Relaxed structures: TiIrO4

Films of TiIrO4 with (010) faces were cut to different thicknesses. Each has the bulk's composition, and bare surfaces. Indices refer to the conventional cell of the ordered crystal (Cmmm). On the tetragonal axes of the simpler crystal in which Ti and Ir aren't told apart, (010) is of the type {110}. The in-plane lattice was held at the bulk's, and all atoms relaxed.

The (010) surface of TiIrO4 (Cmmm), 13.1 Å film, relaxed in PBE (Quantum ESPRESSO):
24
Lattice="6.4846 0 0 0 3.0859 0 0 0 25.3389" pbc="T T F"
O 3.242 1.543 6.478
O 1.212 0 7.649
O 5.273 0 7.649
Ir 3.242 0 7.658
Ti 0 1.543 7.954
O 3.242 1.543 8.962
O 0 1.543 9.773
O 1.998 0 11.01
O 4.487 0 11.01
Ti 3.242 1.543 10.967
Ir 0 0 11.102
O 0 1.543 12.356
O 3.242 1.543 12.983
Ir 3.242 0 14.237
O 1.245 0 14.329
O 5.24 0 14.329
Ti 0 1.543 14.372
O 3.242 1.543 15.566
O 0 1.543 16.377
Ti 3.242 1.543 17.384
Ir 0 0 17.681
O 2.031 0 17.69
O 4.454 0 17.69
O 0 1.543 18.86
